KHBr2 (C2/c)

This crystal was modelled from CsHI2 (C2/c) by replacing Cs by K, then replacing I by Br.

How was it computed?
r2SCAN: meta-GGA DFT (our DFT code), gave the structure
HSE06: hybrid DFT (VASP), at the r2SCAN geometry
PBEsol: plane-wave DFT (our DFT code), relaxed for itself

Computing times, on virtual CPUs of a shared AMD EPYC server
Method | k-points | One run
r2SCAN (our DFT code) | 5×5×3 | 35 s on 1 CPU
PBEsol (our DFT code) | 5×5×3 | 20 s on 1 CPU
r2SCAN+D3(BJ)-ATM (our DFT code) | 5×5×3 | 21 s on 1 CPU
rMGGAC (VASP) | 5×5×3 | not given
DD-RSH-CAM (our DFT code) | 3×3×2 | 62 s on 1 CPU
HSE06 (VASP) | 3×3×2 | not given
HSE06+BSE (VASP) | 4×4×2 | not given
One run is the wall time to compute the 8-atom cell from scratch, at fixed geometry with those k-points, plus any analysis of its bands, orbitals and charges, which differs between methods. One run of DD-RSH-CAM (our DFT code) leaves out the run for its permittivity. The time of a method with +BSE in its name includes its semilocal bands and screening, but not the run whose gap it borrows.

The formation energy's elemental references include the Br2 molecule.

Where are the atoms?
{"space_group": "C2/c (No. 15)", "abc_angstrom": [10.525, 5.561, 9.566], "angles": [90, 116.35, 90], "sites": [["H", "4a", 0, 0, 0], ["Br", "8f", 0.1154, 0.2166, 0.6104], ["K", "4c", 0.25, 0.25, 0]]}

What is known of its stability?
At 0 K, r2SCAN finds a vibration that is very soft or unstable.

What does the calculation predict?
Property | Method and value
Band gap (eV) | r2SCAN gives 5.06, HSE06 gives 5.59, PBEsol gives 4.35
Formation energy (eV/atom) | r2SCAN gives −1.197, PBEsol gives −1.115
Volume per atom (Å³) | r2SCAN gives 31.36, PBEsol gives 30.61
Bulk modulus (GPa) | PBEsol gives 9
Harmonic-mean electron mass (m_e) | r2SCAN gives 0.406, PBEsol gives 0.389

In r2SCAN the gap is indirect; the valence edge is mainly Br p; the conduction edge is mainly K s and Br s. The hybrid DD-RSH-CAM in our DFT code disagrees on the band gap, giving 7.63 eV. The machine-learned potential MACE-MPA-0 has no result, as it relaxes the crystal to another structure. Excitons were added by the Bethe-Salpeter equation (HSE06+BSE, in VASP), on PBEsol bands moved rigidly to the gap of HSE06. In tests, such excitons' binding energies lay up to 35% above those of published calculations. The ions are held still. In a polar crystal their screening weakens the real binding, at times severalfold if it is well under 1 eV. The equation's k-mesh and limited bands can put its refractive index 5% off, or 10% near the absorption edge. HSE06's gap is often 1 to 3 eV too narrow in a wide-gap crystal, and about 1 eV in a thin film, which puts the excitons too low by as much, and an index up to 15% too high. In HSE06+BSE, the lowest direct exciton's binding energy is 1.21 eV, the lowest bright exciton's energy is 4.76 eV and the mean refractive index at 589 nm is 1.86. The binding energy counts from the smallest direct gap, and that exciton is dark or weak.